Relaxed structures: CdZn2O3

Films of CdZn2O3 with (110) faces were cut to different thicknesses. Each has the bulk's composition, and bare surfaces. Indices refer to the conventional cell of the ordered crystal (I4/mmm). On the cubic axes of the simpler crystal in which Cd and Zn aren't told apart, (110) is of the type {100}. The in-plane lattice was held at the bulk's, and all atoms relaxed.

CdZn2O3 (I4/mmm), relaxed in r2SCAN (VASP):
{"group": "I4/mmm", "cell": {"a": 3.179, "c": 13.153}, "sites": [["Cd", "2a", 0, 0, 0], ["O", "2b", 0, 0, 0.5], ["O", "4e", 0, 0, 0.1749], ["Zn", "4e", 0, 0, 0.3296]]}

The (110) surface of CdZn2O3 (I4/mmm), 4.5 Å film, relaxed in r2SCAN (VASP):
12
Lattice="4.496 0 0 -2.248 6.5775 0 0 0 15.2405" pbc="T T F"
O 0 0 6.434
Cd 2.248 0 6.356
O 2.248 2.299 6.538
O 0 4.279 6.538
Zn 0 2.214 6.639
Zn 2.248 4.364 6.639
Zn 2.248 2.214 8.602
Zn 0 4.364 8.602
O 0 2.299 8.703
O 2.248 4.279 8.703
O 2.248 0 8.807
Cd 0 0 8.884

The (110) surface of CdZn2O3 (I4/mmm), 4.5 Å film, relaxed in PBEsol (Quantum ESPRESSO):
12
Lattice="4.4743 0 0 -2.2371 6.5725 0 0 0 15.2405" pbc="T T F"
O 0 0 6.438
Cd 2.237 0 6.369
O 2.237 2.297 6.534
O 0 4.275 6.534
Zn 0 2.206 6.65
Zn 2.237 4.366 6.65
Zn 2.237 2.206 8.59
Zn 0 4.366 8.59
O 0 2.297 8.706
O 2.237 4.275 8.706
O 2.237 0 8.803
Cd 0 0 8.871

The (110) surface of CdZn2O3 (I4/mmm), 6.7 Å film, relaxed in r2SCAN (VASP):
18
Lattice="4.496 0 0 -2.248 6.5775 0 0 0 17.4811" pbc="T T F"
Cd 2.248 0 6.324
O 0 0 6.357
O 2.248 2.299 6.627
O 0 4.278 6.627
Zn 0 2.241 6.675
Zn 2.248 4.336 6.675
Cd 0 0 8.741
O 2.248 0 8.741
Zn 2.248 2.173 8.741
O 0 2.273 8.741
O 2.248 4.305 8.741
Zn 0 4.405 8.741
Zn 0 2.241 10.806
Zn 2.248 4.336 10.806
O 2.248 2.299 10.854
O 0 4.278 10.854
O 0 0 11.124
Cd 2.248 0 11.157

The (110) surface of CdZn2O3 (I4/mmm), 6.7 Å film, relaxed in PBEsol (Quantum ESPRESSO):
18
Lattice="4.4743 0 0 -2.2371 6.5725 0 0 0 17.4811" pbc="T T F"
Cd 2.237 0 6.342
O 0 0 6.361
O 2.237 2.297 6.633
O 0 4.275 6.633
Zn 0 2.236 6.681
Zn 2.237 4.336 6.681
Cd 0 0 8.741
O 2.237 0 8.741
Zn 2.237 2.174 8.741
O 0 2.27 8.741
O 2.237 4.302 8.741
Zn 0 4.398 8.741
Zn 0 2.236 10.8
O 2.237 2.297 10.848
O 0 4.275 10.848
Zn 2.237 4.336 10.8
O 0 0 11.12
Cd 2.237 0 11.139

The (110) surface of CdZn2O3 (I4/mmm), 9.0 Å film, relaxed in r2SCAN (VASP):
24
Lattice="4.496 0 0 -2.248 6.5775 0 0 0 19.7216" pbc="T T F"
O 0 0 6.342
Cd 2.248 0 6.302
Zn 0 2.244 6.709
O 2.248 2.304 6.653
O 0 4.273 6.653
Zn 2.248 4.334 6.709
Cd 0 0 8.704
O 2.248 0 8.686
Zn 2.248 2.203 8.77
O 0 2.281 8.806
O 2.248 4.296 8.806
Zn 0 4.375 8.77
O 2.248 2.281 10.916
O 0 4.296 10.916
O 0 0 11.036
Cd 2.248 0 11.018
Zn 0 2.203 10.952
Zn 2.248 4.375 10.952
Zn 2.248 2.244 13.013
Zn 0 4.334 13.013
O 0 2.304 13.069
O 2.248 4.273 13.069
Cd 0 0 13.42
O 2.248 0 13.38

The (110) surface of CdZn2O3 (I4/mmm), 9.0 Å film, relaxed in PBEsol (Quantum ESPRESSO):
24
Lattice="4.4743 0 0 -2.2371 6.5725 0 0 0 19.7216" pbc="T T F"
O 0 0 6.347
Cd 2.237 0 6.326
Zn 0 2.24 6.725
O 2.237 2.302 6.664
O 0 4.27 6.664
Zn 2.237 4.333 6.725
Cd 0 0 8.703
O 2.237 0 8.688
Zn 2.237 2.199 8.773
O 0 2.278 8.815
O 2.237 4.294 8.815
Zn 0 4.374 8.773
Zn 0 2.199 10.949
O 2.237 2.278 10.906
O 0 4.294 10.906
Zn 2.237 4.374 10.949
O 0 0 11.034
Cd 2.237 0 11.018
Zn 2.237 2.24 12.996
Zn 0 4.333 12.996
O 0 2.302 13.057
O 2.237 4.27 13.057
Cd 0 0 13.395
O 2.237 0 13.375
